Relaxed structures: LaPb3

In LaPb3, a fraction x of the Pb atoms was replaced by Sn. Every composition used one cell of 4 atoms with 3 of these sites, and the atoms and the lattice relaxed.

LaPb3 (Pm-3m), relaxed in PBE+D3(BJ) (GPAW):
{"group": "Pm-3m", "cell": {"a": 4.893}, "sites": [["La", "1a", 0, 0, 0], ["Pb", "3c", 0, 0.5, 0.5]]}

LaSnPb2 (P4/mmm), relaxed in PBE+D3(BJ) (GPAW):
{"group": "P4/mmm", "cell": {"a": 4.839, "c": 4.864}, "sites": [["La", "1a", 0, 0, 0], ["Pb", "2e", 0, 0.5, 0.5], ["Sn", "1c", 0.5, 0.5, 0]]}

LaSnPb2 (P4/mmm), relaxed in rev-vdW-DF2 (CP2K):
{"group": "P4/mmm", "cell": {"a": 4.953, "c": 4.99}, "sites": [["La", "1a", 0, 0, 0], ["Pb", "2e", 0, 0.5, 0.5], ["Sn", "1c", 0.5, 0.5, 0]]}

LaSn2Pb (P4/mmm), relaxed in PBE (VASP):
{"group": "P4/mmm", "cell": {"a": 4.889, "c": 4.849}, "sites": [["La", "1a", 0, 0, 0], ["Pb", "1c", 0.5, 0.5, 0], ["Sn", "2e", 0, 0.5, 0.5]]}

LaSn2Pb (P4/mmm), relaxed in rev-vdW-DF2 (CP2K):
{"group": "P4/mmm", "cell": {"a": 4.937, "c": 4.893}, "sites": [["La", "1a", 0, 0, 0], ["Pb", "1c", 0.5, 0.5, 0], ["Sn", "2e", 0, 0.5, 0.5]]}
